Relaxed structures: La3Cu2Al3

In La3Cu2Al3, one Al atom in 12 (9-fold site) was replaced by Zn or Pb. All runs used one cell of 32 atoms, in which the atoms and the lattice relaxed.

La3Cu2Al3 (P21/m), relaxed in r2SCAN:
{"group": "P2_1/m", "cell": {"a": 4.662, "b": 15.188, "c": 5.696, "beta": 114.08}, "sites": [["Al", "2e", 0.2202, 0.25, 0.4406], ["Al", "4f", 0.1221, 0.5324, 0.2447], ["Cu", "4f", 0.3015, 0.0934, 0.6024], ["La", "2e", 0.0839, 0.75, 0.1666], ["La", "4f", 0.4038, 0.613, 0.808]]}

La3Cu2Al3 (P21/m), relaxed in PBEsol:
{"group": "P2_1/m", "cell": {"a": 4.576, "b": 14.888, "c": 5.639, "beta": 113.82}, "sites": [["Al", "2e", 0.2235, 0.25, 0.4463], ["Al", "4f", 0.1238, 0.5319, 0.2488], ["Cu", "4f", 0.3022, 0.0925, 0.6031], ["La", "2e", 0.0793, 0.75, 0.1578], ["La", "4f", 0.4066, 0.6156, 0.8138]]}

La3Cu2Al3 (P21/m), relaxed in HSE06:
{"group": "P2_1/m", "cell": {"a": 4.702, "b": 15.381, "c": 5.711, "beta": 114.19}, "sites": [["Al", "2e", 0.2121, 0.25, 0.424], ["Al", "4f", 0.1186, 0.5341, 0.2374], ["Cu", "4f", 0.3012, 0.0941, 0.6024], ["La", "2e", 0.092, 0.75, 0.1825], ["La", "4f", 0.3996, 0.6111, 0.7997]]}

Zn substituting for Al (9-fold site) in La3Cu2Al3 (P21/m), 1 in 12, relaxed in r2SCAN:
32
Lattice="-2.3165 5.1927 0 6.9693 5.2014 0 -4.6429 -0.0044 -15.2267" pbc="T T T"
Al -4.654 1.243 -14.734
Al -2.306 6.463 -14.733
Cu -2.319 2.06 -13.808
Cu 0.005 7.251 -13.805
La -4.637 4.16 -13.541
La 0.004 4.202 -13.504
Zn -2.308 3.012 -11.42
La -2.418 6.096 -11.42
La 2.428 6.118 -11.42
Al -0.008 8.093 -11.42
La -4.637 4.16 -9.299
La 0.004 4.202 -9.336
Cu -2.319 2.06 -9.032
Cu 0.005 7.251 -9.035
Al 2.315 6.444 -8.107
Al -2.306 6.463 -8.107
Al -2.305 3.928 -7.101
Al 2.315 3.914 -7.111
Cu 0.003 3.123 -6.184
Cu 2.333 8.318 -6.195
La 0.01 6.186 -5.88
La 4.649 6.196 -5.895
Al 0.002 2.283 -3.805
La -2.321 4.327 -3.802
La 2.322 4.332 -3.811
Al 2.329 7.48 -3.808
La 0.006 6.192 -1.718
La 4.653 6.191 -1.733
Cu 0.007 3.121 -1.419
Cu 2.329 8.321 -1.43
Al 2.338 3.933 -0.513
Al 4.641 9.111 -0.502

Zn substituting for Al (9-fold site) in La3Cu2Al3 (P21/m), 1 in 12, relaxed in PBEsol:
32
Lattice="-2.2717 5.1482 0 6.8466 5.1623 0 -4.5591 -0.0071 -14.9262" pbc="T T T"
Al -4.569 1.247 -14.456
Al -2.263 6.43 -14.456
Cu -2.281 2.038 -13.537
Cu 0.009 7.188 -13.546
La -4.551 4.148 -13.231
La 0.002 4.196 -13.193
Zn -2.277 2.995 -11.195
La -2.393 6.044 -11.195
La 2.406 6.036 -11.195
Al 0.004 8.001 -11.195
La -4.551 4.148 -9.159
La 0.002 4.196 -9.196
Cu -2.281 2.038 -8.852
Cu 0.009 7.188 -8.843
Al -2.263 6.43 -7.933
Al 2.278 6.409 -7.934
Al -2.259 3.866 -6.969
Al 2.276 3.855 -6.979
Cu 0.008 3.094 -6.07
Cu 2.297 8.248 -6.086
La 0.013 6.095 -5.722
La 4.571 6.112 -5.739
Al 0.006 2.294 -3.727
La -2.274 4.336 -3.725
La 2.285 4.343 -3.738
Al 2.294 7.45 -3.736
La 0.012 6.104 -1.724
La 4.572 6.102 -1.741
Cu 0.01 3.093 -1.377
Cu 2.296 8.249 -1.393
Al 2.3 3.873 -0.494
Al 4.564 9.01 -0.484

Zn substituting for Al (9-fold site) in La3Cu2Al3 (P21/m), 1 in 12, relaxed in HSE06:
32
Lattice="-2.3336 5.2105 0 7.0291 5.2231 0 -4.6813 -0.0063 -15.4513" pbc="T T T"
Al -4.688 1.204 -14.916
Al -2.326 6.437 -14.91
Cu -2.336 2.069 -14.021
Cu 0.008 7.273 -13.99
La -4.676 4.129 -13.783
La 0.009 4.164 -13.746
Zn -2.33 3.107 -11.588
La -2.407 6.201 -11.588
La 2.422 6.211 -11.588
Al -0.001 8.221 -11.588
La -4.676 4.129 -9.394
La 0.009 4.164 -9.431
Cu -2.336 2.069 -9.156
Cu 0.008 7.273 -9.187
Al -2.326 6.437 -8.266
Al 2.341 6.428 -8.261
Al -2.327 3.992 -7.171
Al 2.338 3.98 -7.186
Cu 0.002 3.148 -6.26
Cu 2.357 8.358 -6.265
La 0.011 6.272 -6.008
La 4.692 6.275 -6.014
Al 0.004 2.176 -3.865
La -2.34 4.235 -3.854
La 2.342 4.241 -3.872
Al 2.351 7.393 -3.86
La 0.01 6.269 -1.711
La 4.693 6.278 -1.718
Cu 0.01 3.141 -1.461
Cu 2.349 8.365 -1.465
Al 2.355 3.999 -0.554
Al 4.686 9.197 -0.54

Pb substituting for Al (9-fold site) in La3Cu2Al3 (P21/m), 1 in 12, relaxed in r2SCAN:
32
Lattice="-2.3336 5.2589 0 7.0145 5.265 0 -4.6741 -0.003 -15.3692" pbc="T T T"
Al -4.69 1.214 -14.879
Al -2.316 6.498 -14.871
Cu -2.337 2.032 -14.108
Cu 0.006 7.324 -13.921
La -4.685 4.176 -13.744
La 0.012 4.205 -13.728
Pb -2.374 3.205 -11.527
La 2.3 6.267 -11.527
La -2.282 6.418 -11.527
Al 0.054 8.392 -11.527
La -4.685 4.176 -9.309
La 0.012 4.205 -9.325
Cu 0.006 7.324 -9.133
Cu -2.337 2.032 -8.946
Al -2.316 6.498 -8.183
Al 2.324 6.479 -8.175
Al -2.327 3.991 -7.112
Al 2.331 3.957 -7.129
Cu 0.007 3.163 -6.205
Cu 2.336 8.423 -6.212
La 0 6.277 -5.956
La 4.684 6.294 -5.967
Al 0.001 2.251 -3.839
La -2.337 4.324 -3.835
La 2.337 4.327 -3.85
Al 2.341 7.513 -3.846
La 0.01 6.291 -1.718
La 4.675 6.28 -1.729
Cu -0.004 3.161 -1.472
Cu 2.347 8.425 -1.479
Al 2.347 3.994 -0.573
Al 4.671 9.219 -0.556

Pb substituting for Al (9-fold site) in La3Cu2Al3 (P21/m), 1 in 12, relaxed in PBEsol:
32
Lattice="-2.2974 5.1975 0 6.9081 5.2045 0 -4.6028 -0.0035 -15.04" pbc="T T T"
Al -4.629 1.238 -14.586
Al -2.272 6.45 -14.577
Cu -2.305 2.011 -13.815
Cu 0.009 7.245 -13.628
La -4.613 4.187 -13.398
La 0.012 4.187 -13.394
Pb -2.339 3.07 -11.28
La 2.238 6.125 -11.28
La -2.222 6.258 -11.28
Al 0.055 8.25 -11.28
La -4.613 4.187 -9.162
La 0.012 4.187 -9.166
Cu 0.009 7.245 -8.932
Cu -2.305 2.011 -8.745
Al -2.272 6.45 -7.983
Al 2.279 6.442 -7.974
Al -2.294 3.921 -6.966
Al 2.3 3.879 -6.993
Cu 0.008 3.118 -6.096
Cu 2.304 8.323 -6.104
La 0 6.158 -5.77
La 4.615 6.181 -5.79
Al 0.001 2.288 -3.754
La 2.301 4.35 -3.773
Al 2.307 7.489 -3.766
La -2.302 4.347 -3.747
La 4.603 6.161 -1.75
La 0.012 6.177 -1.73
Cu -0.001 3.122 -1.416
Cu 2.313 8.319 -1.424
Al 2.309 3.924 -0.554
Al 4.606 9.08 -0.527

Pb substituting for Al (9-fold site) in La3Cu2Al3 (P21/m), 1 in 12, relaxed in HSE06:
32
Lattice="-2.3438 5.2779 0 7.0502 5.2863 0 -4.697 -0.0042 -15.5206" pbc="T T T"
Al -4.706 1.179 -14.989
Al -2.331 6.486 -14.981
Cu -2.346 2.043 -14.222
Cu 0.007 7.348 -14.062
La -4.704 4.152 -13.886
La 0.01 4.191 -13.87
Pb -2.381 3.272 -11.64
La 2.323 6.329 -11.64
La -2.303 6.474 -11.64
Al 0.05 8.465 -11.64
La 0.01 4.191 -9.411
La 2.347 9.438 -9.395
Cu 0.007 7.348 -9.219
Cu -2.346 2.043 -9.059
Al -2.331 6.486 -8.299
Al 2.344 6.465 -8.292
Al -2.34 4.044 -7.173
Al 2.343 4.018 -7.186
Cu 0.006 3.189 -6.258
Cu 2.349 8.467 -6.263
La 4.708 6.366 -6.051
La 0.001 6.351 -6.045
Al 0.003 2.178 -3.878
La -2.346 4.269 -3.874
La 2.351 4.273 -3.886
Al 2.356 7.46 -3.883
La 0.011 6.362 -1.71
La 4.698 6.355 -1.716
Cu -0.004 3.185 -1.498
Cu 2.359 8.471 -1.503
Al 2.357 4.049 -0.587
Al 4.696 9.3 -0.574
